Relaxed structures: P

In pure P, every P atom was replaced by As or I. Each began in the structure of P, and the atoms and the lattice relaxed within its symmetry.

I (Fmmm), unstable to distortion according to a learned potential, relaxed in PBE+D3(BJ) (VASP):
{"group": "Fmmm", "cell": {"a": 4.508, "b": 4.529, "c": 15.935}, "sites": [["I", "8i", 0, 0, 0.3662]]}
